Relaxed structures: YScN2

In YScN2, one N atom in 16 (next to 4 Sc and 2 Y) was replaced by C, O or S. All runs used one cell of 32 atoms, in which the atoms and the lattice relaxed.

C substituting for N (next to 4 Sc and 2 Y) in YScN2 (P4/mmm), 1 in 16, relaxed in PBEsol (VASP):
{"group": "I4/mmm", "cell": {"a": 9.407, "c": 9.345}, "sites": [["C", "2a", 0, 0, 0], ["N", "2b", 0, 0, 0.5], ["N", "4c", 0, 0.5, 0], ["N", "8h", 0.2483, 0.2483, 0.5], ["N", "16n", 0, 0.2505, 0.2517], ["Sc", "8i", 0, 0.2512, 0], ["Sc", "8j", 0, 0.2512, 0.5], ["Y", "4d", 0, 0.5, 0.25], ["Y", "4e", 0, 0, 0.2531], ["Y", "8f", 0.25, 0.25, 0.25]]}

C substituting for N (next to 4 Sc and 2 Y) in YScN2 (P4/mmm), 1 in 16, relaxed in r2SCAN (VASP):
{"group": "I4/mmm", "cell": {"a": 9.487, "c": 9.427}, "sites": [["C", "2a", 0, 0, 0], ["N", "2b", 0, 0, 0.5], ["N", "4c", 0, 0.5, 0], ["N", "8h", 0.2483, 0.2483, 0.5], ["N", "16n", 0, 0.2505, 0.2519], ["Sc", "8i", 0, 0.2509, 0], ["Sc", "8j", 0, 0.2514, 0.5], ["Y", "4d", 0, 0.5, 0.25], ["Y", "4e", 0, 0, 0.2532], ["Y", "8f", 0.25, 0.25, 0.25]]}

O substituting for N (next to 4 Sc and 2 Y) in YScN2 (P4/mmm), 1 in 16, relaxed in PBEsol (VASP):
{"group": "I4/mmm", "cell": {"a": 9.38, "c": 9.316}, "sites": [["N", "2b", 0, 0, 0.5], ["N", "4c", 0, 0.5, 0], ["N", "8h", 0.2496, 0.2496, 0.5], ["N", "16n", 0, 0.2495, 0.2469], ["O", "2a", 0, 0, 0], ["Sc", "8i", 0, 0.2582, 0], ["Sc", "8j", 0, 0.2475, 0.5], ["Y", "4d", 0, 0.5, 0.25], ["Y", "4e", 0, 0, 0.2481], ["Y", "8f", 0.25, 0.25, 0.25]]}

O substituting for N (next to 4 Sc and 2 Y) in YScN2 (P4/mmm), 1 in 16, relaxed in r2SCAN (VASP):
{"group": "I4/mmm", "cell": {"a": 9.459, "c": 9.395}, "sites": [["N", "2b", 0, 0, 0.5], ["N", "4c", 0, 0.5, 0], ["N", "8h", 0.2495, 0.2495, 0.5], ["N", "16n", 0, 0.2494, 0.2467], ["O", "2a", 0, 0, 0], ["Sc", "8i", 0, 0.2586, 0], ["Sc", "8j", 0, 0.2473, 0.5], ["Y", "4d", 0, 0.5, 0.25], ["Y", "4e", 0, 0, 0.248], ["Y", "8f", 0.25, 0.25, 0.25]]}

S substituting for N (next to 4 Sc and 2 Y) in YScN2 (P4/mmm), 1 in 16, relaxed in PBEsol (VASP):
{"group": "I4/mmm", "cell": {"a": 9.435, "c": 9.476}, "sites": [["N", "2b", 0, 0, 0.5], ["N", "4c", 0, 0.5, 0], ["N", "8h", 0.2474, 0.2474, 0.5], ["N", "16n", 0, 0.251, 0.2508], ["S", "2a", 0, 0, 0], ["Sc", "8i", 0, 0.2667, 0], ["Sc", "8j", 0, 0.2497, 0.5], ["Y", "4d", 0, 0.5, 0.25], ["Y", "4e", 0, 0, 0.265], ["Y", "8f", 0.25, 0.25, 0.25]]}

S substituting for N (next to 4 Sc and 2 Y) in YScN2 (P4/mmm), 1 in 16, relaxed in r2SCAN (VASP):
{"group": "I4/mmm", "cell": {"a": 9.516, "c": 9.563}, "sites": [["N", "2b", 0, 0, 0.5], ["N", "4c", 0, 0.5, 0], ["N", "8h", 0.2472, 0.2472, 0.5], ["N", "16n", 0, 0.2511, 0.2508], ["S", "2a", 0, 0, 0], ["Sc", "8i", 0, 0.2672, 0], ["Sc", "8j", 0, 0.2496, 0.5], ["Y", "4d", 0, 0.5, 0.25], ["Y", "4e", 0, 0, 0.2653], ["Y", "8f", 0.25, 0.25, 0.25]]}
